Crystal record: TiMo2Al9 (Fmmm)

This crystal was built from NbAl3 (I4/mmm) by replacing 66.7% of the Nb by Mo in an ordered pattern, then replacing Nb by Ti.

Structure relaxed by r2SCAN in a DFT program. Relaxed separately: the hybrid HSE06 and PBEsol.

Computing times, on virtual CPUs of a shared AMD EPYC server
Method | k-points | One run
r2SCAN | 7×7×7 | 62 s on 1 CPU
PBEsol | 7×7×7 | 31 s on 1 CPU
HSE06 | 7×7×7 | 49 s on 8 CPUs
HISS | 7×7×7 | 50 s on 8 CPUs
One run is the wall time to compute the 12-atom cell from scratch, at fixed geometry with those k-points, plus any analysis of its bands, orbitals and charges, which differs between methods.

HSE06 tends to make a metal's bands too wide and its moments too large, so a GGA is often nearer to measurement. The density of states is a broadened average over interpolated bands, and can be 20% or more from the value at the Fermi level itself.

The crystal is orthorhombic (Fmmm). Its primitive cell in POSCAR format:
TiMo2Al9
1.0
-1.8933 -1.8933 -4.1878
1.8933 1.8933 -4.1878
7.5866 -3.8 0
Al Mo Ti
9 2 1
Direct
0.5015 0.4985 0.003
0.8318 0.1682 0.6637
0.1667 0.8333 0.3333
0.0836 0.4164 0.1671
0.4167 0.0833 0.8333
0.7498 0.7502 0.4995
0.5836 0.9164 0.1671
0.9167 0.5833 0.8333
0.2498 0.2502 0.4995
0.9964 0.0036 0.9927
0.337 0.663 0.6739
0.6667 0.3333 0.3333

Formation energy (eV/atom): r2SCAN gives −0.383, HSE06 gives −0.391, PBEsol gives −0.341
Volume per atom (Å³): r2SCAN gives 15.05, HSE06 gives 15.00, PBEsol gives 14.98
Bulk modulus (GPa): HSE06 gives 140, PBEsol gives 135
Density of states within 0.4 eV of E_F (states/eV per atom): r2SCAN gives 0.34, HSE06 gives 0.26, PBEsol gives 0.39
Shear modulus (GPa): HSE06 gives 105, PBEsol gives 80

It has no band gap in r2SCAN. It has none in HSE06 or HISS either.

At 0 K, r2SCAN finds no imaginary vibration at the zone centre, though the machine-learned potential PET-OMAD-S finds it unstable, with imaginary vibration at the zone centre (down to 42i cm⁻¹).